Y2Sb2Te3 (R-3m)

Y2Sb2Te3 was built from Bi2Sb2Te3 (R-3m) by replacing Bi by Y.

The geometry is from r2SCAN+rVV10 (our DFT code, 500 eV cutoff) under symmetry constraints. Single-point runs followed with the hybrid HSE06 (our DFT code) and optB88-vdW (VASP). Values from rVV10 (our DFT code) follow a separate relaxation.

Computing times, on virtual CPUs of a shared AMD EPYC server
Method | k-points | One run
r2SCAN+rVV10 (our DFT code) | 9×9×9 | 58 s on 2 CPUs
rVV10 (our DFT code) | 9×9×9 | 68 s on 1 CPU
optB88-vdW (VASP) | 9×9×9 | not given
r2SCAN+rVV10 (VASP, second run) | 9×9×9 | not given
mBEEF (VASP) | 9×9×9 | not given
HISS (our DFT code) | 5×5×5 | 47 s on 4 CPUs
HSE06 (our DFT code) | 9×9×9 | 48 s on 16 CPUs
One run is the wall time to compute the 7-atom cell from scratch, at fixed geometry with those k-points, plus any analysis of its bands, orbitals and charges, which differs between methods.

The cell's proportions changed by 28% as it relaxed. A machine-learned potential finds that this structure, once disturbed, distorts and gains at least 224 meV per atom. HSE06 tends to make a metal's bands too wide and its moments too large, so a GGA is often nearer to measurement. The density of states is a broadened average over interpolated bands, and can be 20% or more from the value at the Fermi level itself.

The crystal is trigonal (R-3m). Its primitive cell in extended XYZ format, in Å:
7
Lattice="4.0341 0 0 -2.0171 -3.4937 0 0 2.3291 -16.467" pbc="T T T"
Sb 2.017 -1.165 -2.011
Sb 0 0 -14.456
Te 0 0 0
Te 2.017 1.165 -11.673
Te 0 -2.329 -4.794
Y 2.017 -1.165 -9.835
Y 0 0 -6.632

Property | Method and value
Formation energy (eV/atom) | r2SCAN+rVV10 gives −0.316, rVV10 gives −0.236
Volume per atom (Å³) | r2SCAN+rVV10 gives 33.16, rVV10 gives 33.78
Bulk modulus (GPa) | rVV10 gives 23
Density of states at E_F (states/eV per atom) | r2SCAN+rVV10 gives 0.96, HSE06 gives 0.82, rVV10 gives 1.09, optB88-vdW gives 1.04
Shear modulus (GPa) | rVV10 gives 6
Debye temperature from elasticity (K) | rVV10 gives 109

It has no band gap in r2SCAN+rVV10, and the states at the Fermi level are mainly Y d and Sb p. It has none in HSE06 either.

At 0 K, r2SCAN+rVV10 finds almost no stiffness against one strain, though rVV10 finds no imaginary vibration at the zone centre.